Computed properties of Sc5GeTe4 (I4/m)

The starting structure is a calculated one from the Alexandria database (agm003658674).

How was it computed?
The geometry is from r2SCAN (500 eV cutoff) under symmetry constraints. Single-point runs followed with the hybrid HSE06 and the hybrid HSE12s+SOC. Values from PBEsol follow a separate relaxation.

Computing times, on virtual CPUs of a shared AMD EPYC server
Method | k-points | One run
r2SCAN | 6×6×6 | 64 s on 1 CPU
PBEsol | 6×6×6 | 37 s on 1 CPU
r2SCAN+SOC | 6×6×6 | 83 s on 2 CPUs
HSE06 | 6×6×6 | 57 s on 8 CPUs
HSE12s+SOC | 6×6×6 | 6.5 min on 16 CPUs
One run is the wall time to compute the 10-atom cell from scratch, at fixed geometry with those k-points, plus any analysis of its bands, orbitals and charges, which differs between methods.

HSE06 tends to make a metal's bands too wide and its moments too large, so a GGA is often nearer to measurement. HSE12s+SOC tends to make a metal's bands too wide and its moments too large, so a GGA is often nearer to measurement. HSE12s is a refit of the screened hybrid HSE06, with more exact exchange of half the range. The density of states is a broadened average over interpolated bands, and can be 20% or more from the value at the Fermi level itself. The k-mesh alone can make changes of about 3% in the density of states, so its trend here is hardly resolved.

Where are the atoms?
The crystal is tetragonal, I4/m (No. 87), with a = 9.248 Å, c = 5.787 Å. Its sites are Sc 2a (0, 0, 0), 8h (0.230, 0.406, 0); Ge 2b (0, 0, 1/2); Te 8h (0.305, 0.093, 0).

What is known of its stability?
At 0 K, PBEsol finds no imaginary vibration at the zone centre.

What does the calculation predict?
Formation energy (eV/atom): r2SCAN gives −1.290, PBEsol gives −1.161
Volume per atom (Å³): r2SCAN gives 24.75, PBEsol gives 23.67
Bulk modulus (GPa): PBEsol gives 70
Density of states at E_F (states/eV per atom): r2SCAN gives 0.61, HSE06 gives 0.50, PBEsol gives 0.62, HSE12s+SOC gives 0.50
Shear modulus (GPa): PBEsol gives 38
Debye temperature from elasticity (K): PBEsol gives 297
Highest phonon at Γ (cm⁻¹): PBEsol gives 254

It has no band gap in r2SCAN, and the states at the Fermi level are mainly Sc d. It has none in HSE06 or HSE12s+SOC either.